Relaxed structures: Pd20Te7

In Pd20Te7, one Pd atom in 20 (site 1 of 4) was replaced by Fe, Co or Sn. All runs used one cell of 27 atoms, in which the atoms and the lattice relaxed.

Pd20Te7 (R-3), relaxed in vdW-DF3-opt2 (Quantum ESPRESSO):
{"group": "R-3", "cell": {"a": 11.941, "c": 11.23}, "sites": [["Pd", "6c", 0, 0, 0.3786], ["Pd", "18f", 0.0065, 0.7752, 0.4526], ["Pd", "18f", 0.0342, 0.8535, 0.1868], ["Pd", "18f", 0.0497, 0.795, 0.9381], ["Te", "3a", 0, 0, 0], ["Te", "18f", 0.0354, 0.8041, 0.6865]]}

Pd20Te7 (R-3), relaxed in HSEsol (our DFT code):
{"group": "R-3", "cell": {"a": 11.773, "c": 11.054}, "sites": [["Pd", "6c", 0, 0, 0.3786], ["Pd", "18f", 0.0069, 0.7747, 0.4514], ["Pd", "18f", 0.0349, 0.8611, 0.1825], ["Pd", "18f", 0.0527, 0.792, 0.9342], ["Te", "3a", 0, 0, 0], ["Te", "18f", 0.0362, 0.8044, 0.6843]]}

Fe substituting for Pd (site 1 of 4) in Pd20Te7 (R-3), 1 in 20, spin-polarized, relaxed in r2SCAN (our DFT code):
{"group": "R3", "cell": {"a": 11.923, "c": 11.302}, "sites": [["Fe", "3a", 0, 0, 0.6145], ["Pd", "3a", 0, 0, 0.3905], ["Pd", "9b", 0.0045, 0.2217, 0.5474], ["Pd", "9b", 0.0302, 0.8617, 0.1847], ["Pd", "9b", 0.0535, 0.7958, 0.9353], ["Pd", "9b", 0.1075, 0.6739, 0.1217], ["Pd", "9b", 0.1242, 0.4067, 0.7312], ["Pd", "9b", 0.1679, 0.0314, 0.8114], ["Te", "3a", 0, 0, 0], ["Te", "9b", 0.0325, 0.7992, 0.6864], ["Te", "9b", 0.1338, 0.4354, 0.9803]]}

Fe substituting for Pd (site 1 of 4) in Pd20Te7 (R-3), 1 in 20, spin-polarized, relaxed in PBEsol (our DFT code):
{"group": "R3", "cell": {"a": 11.778, "c": 11.16}, "sites": [["Fe", "3a", 0, 0, 0.625], ["Pd", "3a", 0, 0, 0.3958], ["Pd", "9b", 0.0062, 0.7719, 0.4512], ["Pd", "9b", 0.0313, 0.8574, 0.1881], ["Pd", "9b", 0.049, 0.7955, 0.9374], ["Pd", "9b", 0.1172, 0.4414, 0.2153], ["Pd", "9b", 0.1271, 0.412, 0.7267], ["Pd", "9b", 0.1801, 0.0336, 0.8103], ["Te", "3a", 0, 0, 0.9995], ["Te", "9b", 0.0345, 0.8059, 0.6841], ["Te", "9b", 0.137, 0.4357, 0.9803]]}

Co substituting for Pd (site 1 of 4) in Pd20Te7 (R-3), 1 in 20, spin-polarized, relaxed in r2SCAN (our DFT code):
{"group": "R3", "cell": {"a": 11.909, "c": 11.284}, "sites": [["Co", "3a", 0, 0, 0.6207], ["Pd", "3a", 0, 0, 0.3938], ["Pd", "9b", 0.0014, 0.2218, 0.5481], ["Pd", "9b", 0.0291, 0.8608, 0.1871], ["Pd", "9b", 0.0526, 0.7972, 0.9362], ["Pd", "9b", 0.104, 0.6716, 0.1212], ["Pd", "9b", 0.1253, 0.4101, 0.7288], ["Pd", "9b", 0.1704, 0.0323, 0.8085], ["Te", "3a", 0, 0, 0.9998], ["Te", "9b", 0.0349, 0.8018, 0.6843], ["Te", "9b", 0.1354, 0.4361, 0.981]]}

Co substituting for Pd (site 1 of 4) in Pd20Te7 (R-3), 1 in 20, spin-polarized, relaxed in PBEsol (our DFT code):
{"group": "R3", "cell": {"a": 11.732, "c": 11.166}, "sites": [["Co", "3a", 0, 0, 0.635], ["Pd", "3a", 0, 0, 0.4033], ["Pd", "9b", 0.0131, 0.7724, 0.449], ["Pd", "9b", 0.0324, 0.8585, 0.1884], ["Pd", "9b", 0.0468, 0.7935, 0.9374], ["Pd", "9b", 0.1192, 0.4368, 0.2153], ["Pd", "9b", 0.1281, 0.4127, 0.7248], ["Pd", "9b", 0.1822, 0.4806, 0.478], ["Te", "3a", 0, 0, 0.9981], ["Te", "9b", 0.0351, 0.8129, 0.6809], ["Te", "9b", 0.1401, 0.4357, 0.9808]]}

Co substituting for Pd (site 1 of 4) in Pd20Te7 (R-3), 1 in 20, spin-polarized, relaxed in HSE06 (our DFT code):
{"group": "R3", "cell": {"a": 11.873, "c": 11.212}, "sites": [["Co", "3a", 0, 0, 0.6171], ["Pd", "3a", 0, 0, 0.3884], ["Pd", "9b", 0.0014, 0.7698, 0.453], ["Pd", "9b", 0.0308, 0.8613, 0.1865], ["Pd", "9b", 0.0538, 0.797, 0.9355], ["Pd", "9b", 0.1126, 0.4423, 0.2168], ["Pd", "9b", 0.1239, 0.4085, 0.7313], ["Pd", "9b", 0.1684, 0.0336, 0.8089], ["Te", "3a", 0, 0, 0.9993], ["Te", "9b", 0.0378, 0.8023, 0.6838], ["Te", "9b", 0.1369, 0.4358, 0.9825]]}

Co substituting for Pd (site 1 of 4) in Pd20Te7 (R-3), 1 in 20, spin-polarized, relaxed in HSEsol (our DFT code):
{"group": "R3", "cell": {"a": 11.741, "c": 11.09}, "sites": [["Co", "3a", 0, 0, 0.6184], ["Pd", "3a", 0, 0, 0.389], ["Pd", "9b", 0.0016, 0.7702, 0.4524], ["Pd", "9b", 0.0308, 0.8606, 0.1864], ["Pd", "9b", 0.0534, 0.7967, 0.9355], ["Pd", "9b", 0.113, 0.4425, 0.2171], ["Pd", "9b", 0.124, 0.4087, 0.7311], ["Pd", "9b", 0.1691, 0.0334, 0.8095], ["Te", "3a", 0, 0, 0.9992], ["Te", "9b", 0.0369, 0.802, 0.6836], ["Te", "9b", 0.1363, 0.436, 0.9822]]}

Sn substituting for Pd (site 1 of 4) in Pd20Te7 (R-3), 1 in 20, relaxed in r2SCAN (our DFT code):
{"group": "R3", "cell": {"a": 12.136, "c": 11.277}, "sites": [["Pd", "3a", 0, 0, 0.3773], ["Pd", "9b", 0.0178, 0.8592, 0.1726], ["Pd", "9b", 0.0354, 0.2326, 0.5551], ["Pd", "9b", 0.0734, 0.5727, 0.5956], ["Pd", "9b", 0.102, 0.3923, 0.7519], ["Pd", "9b", 0.1364, 0.7089, 0.1304], ["Pd", "9b", 0.17, 0.0582, 0.7946], ["Sn", "3a", 0, 0, 0.6116], ["Te", "3a", 0, 0, 0.9842], ["Te", "9b", 0.0438, 0.7591, 0.6938], ["Te", "9b", 0.1168, 0.4493, 0.9816]]}

Sn substituting for Pd (site 1 of 4) in Pd20Te7 (R-3), 1 in 20, relaxed in PBEsol (our DFT code):
{"group": "R3", "cell": {"a": 12.009, "c": 11.143}, "sites": [["Pd", "3a", 0, 0, 0.3744], ["Pd", "9b", 0.0191, 0.8575, 0.1735], ["Pd", "9b", 0.0337, 0.2338, 0.5548], ["Pd", "9b", 0.07, 0.5717, 0.5958], ["Pd", "9b", 0.1056, 0.3963, 0.7496], ["Pd", "9b", 0.1363, 0.7057, 0.1286], ["Pd", "9b", 0.1721, 0.0568, 0.7981], ["Sn", "3a", 0, 0, 0.6127], ["Te", "3a", 0, 0, 0.9864], ["Te", "9b", 0.0033, 0.2199, 0.3153], ["Te", "9b", 0.042, 0.7593, 0.693]]}

Sn substituting for Pd (site 1 of 4) in Pd20Te7 (R-3), 1 in 20, relaxed in vdW-DF3-opt2 (Quantum ESPRESSO):
{"group": "R3", "cell": {"a": 12.121, "c": 11.243}, "sites": [["Pd", "3a", 0, 0, 0.3747], ["Pd", "9b", 0.0184, 0.8571, 0.1729], ["Pd", "9b", 0.0359, 0.2337, 0.5552], ["Pd", "9b", 0.0711, 0.5702, 0.5955], ["Pd", "9b", 0.1048, 0.3954, 0.7501], ["Pd", "9b", 0.1387, 0.7086, 0.1296], ["Pd", "9b", 0.1734, 0.0581, 0.797], ["Sn", "3a", 0, 0, 0.6131], ["Te", "3a", 0, 0, 0.9852], ["Te", "9b", 0.0048, 0.2209, 0.3152], ["Te", "9b", 0.0415, 0.7568, 0.6934]]}

Sn substituting for Pd (site 1 of 4) in Pd20Te7 (R-3), 1 in 20, relaxed in HSE06 (our DFT code):
{"group": "R3", "cell": {"a": 12.097, "c": 11.187}, "sites": [["Pd", "3a", 0, 0, 0.3859], ["Pd", "9b", 0.0207, 0.8614, 0.1787], ["Pd", "9b", 0.0212, 0.2269, 0.5535], ["Pd", "9b", 0.071, 0.5826, 0.5942], ["Pd", "9b", 0.1088, 0.3991, 0.7448], ["Pd", "9b", 0.1228, 0.6955, 0.1272], ["Pd", "9b", 0.1705, 0.0539, 0.7994], ["Sn", "3a", 0, 0, 0.6175], ["Te", "3a", 0, 0, 0.9886], ["Te", "9b", 0.0454, 0.7699, 0.6904], ["Te", "9b", 0.124, 0.4456, 0.9812]]}
